Relaxed structures: ZrMnRh2

One point defect at a time was put into ZrMnRh2: Mn vacancy; Rh-on-Mn antisite; Rh vacancy. The perfect cell has 32 atoms. Its lattice was held, and the atoms relaxed.

ZrMnRh2 (P4/mmm), spin-polarized, not the ground state, relaxed in PBEsol:
{"group": "P4/mmm", "cell": {"a": 4.216, "c": 3.436}, "sites": [["Mn", "1c", 0.5, 0.5, 0], ["Rh", "2e", 0, 0.5, 0.5], ["Zr", "1a", 0, 0, 0]]}

A neutral Mn vacancy in ZrMnRh2 (P4/mmm), 32-atom cell, spin-polarized, not the ground state, relaxed in PBEsol:
{"group": "I4/mmm", "cell": {"a": 8.432, "c": 13.744}, "sites": [["Mn", "2a", 0, 0, 0], ["Mn", "4c", 0, 0.5, 0], ["Mn", "4d", 0, 0.5, 0.25], ["Mn", "4e", 0, 0, 0.2441], ["Rh", "16n", 0, 0.2498, 0.37], ["Rh", "16n", 0, 0.2508, 0.1206], ["Zr", "8f", 0.25, 0.25, 0.25], ["Zr", "8h", 0.2363, 0.2363, 0.5]]}

A neutral Mn vacancy in ZrMnRh2 (P4/mmm), 32-atom cell, spin-polarized, not the ground state, relaxed in r2SCAN:
{"group": "I4/mmm", "cell": {"a": 8.626, "c": 13.582}, "sites": [["Mn", "2a", 0, 0, 0], ["Mn", "4c", 0, 0.5, 0], ["Mn", "4d", 0, 0.5, 0.25], ["Mn", "4e", 0, 0, 0.2454], ["Rh", "16n", 0, 0.2496, 0.3707], ["Rh", "16n", 0, 0.2507, 0.1217], ["Zr", "8f", 0.25, 0.25, 0.25], ["Zr", "8h", 0.2379, 0.2379, 0.5]]}

A neutral Rh-on-Mn antisite in ZrMnRh2 (P4/mmm), 32-atom cell, spin-polarized, not the ground state, relaxed in PBEsol:
{"group": "I4/mmm", "cell": {"a": 8.432, "c": 13.744}, "sites": [["Mn", "2a", 0, 0, 0], ["Mn", "4c", 0, 0.5, 0], ["Mn", "4d", 0, 0.5, 0.25], ["Mn", "4e", 0, 0, 0.2422], ["Rh", "2b", 0, 0, 0.5], ["Rh", "16n", 0, 0.2508, 0.3677], ["Rh", "16n", 0, 0.2518, 0.121], ["Zr", "8f", 0.25, 0.25, 0.25], ["Zr", "8h", 0.236, 0.236, 0.5]]}

A neutral Rh-on-Mn antisite in ZrMnRh2 (P4/mmm), 32-atom cell, spin-polarized, not the ground state, relaxed in r2SCAN:
{"group": "I4/mmm", "cell": {"a": 8.626, "c": 13.582}, "sites": [["Mn", "2a", 0, 0, 0], ["Mn", "4c", 0, 0.5, 0], ["Mn", "4d", 0, 0.5, 0.25], ["Mn", "4e", 0, 0, 0.2407], ["Rh", "2b", 0, 0, 0.5], ["Rh", "16n", 0, 0.2485, 0.3666], ["Rh", "16n", 0, 0.2527, 0.1209], ["Zr", "8f", 0.25, 0.25, 0.25], ["Zr", "8h", 0.2344, 0.2344, 0.5]]}

A neutral Rh vacancy in ZrMnRh2 (P4/mmm), 32-atom cell, spin-polarized, not the ground state, relaxed in PBEsol:
{"group": "Immm", "cell": {"a": 8.432, "b": 8.432, "c": 13.744}, "sites": [["Mn", "8l", 0, 0.2494, 0.1237], ["Mn", "8l", 0, 0.252, 0.3748], ["Rh", "2b", 0, 0.5, 0.5], ["Rh", "2c", 0, 0, 0.5], ["Rh", "2d", 0, 0.5, 0], ["Rh", "4i", 0, 0, 0.2498], ["Rh", "4j", 0, 0.5, 0.254], ["Rh", "8k", 0.25, 0.25, 0.25], ["Rh", "8n", 0.2487, 0.2499, 0.5], ["Zr", "8m", 0.2427, 0, 0.1218], ["Zr", "8m", 0.2483, 0.5, 0.1261]]}

A neutral Rh vacancy in ZrMnRh2 (P4/mmm), 32-atom cell, spin-polarized, not the ground state, relaxed in r2SCAN:
{"group": "Immm", "cell": {"a": 8.626, "b": 8.626, "c": 13.582}, "sites": [["Mn", "8l", 0, 0.2477, 0.1223], ["Mn", "8l", 0, 0.2515, 0.3745], ["Rh", "2b", 0, 0.5, 0.5], ["Rh", "2c", 0, 0, 0.5], ["Rh", "2d", 0, 0.5, 0], ["Rh", "4i", 0, 0, 0.2496], ["Rh", "4j", 0, 0.5, 0.2525], ["Rh", "8k", 0.25, 0.25, 0.25], ["Rh", "8n", 0.2476, 0.2503, 0.5], ["Zr", "8m", 0.2443, 0, 0.1224], ["Zr", "8m", 0.249, 0.5, 0.1257]]}
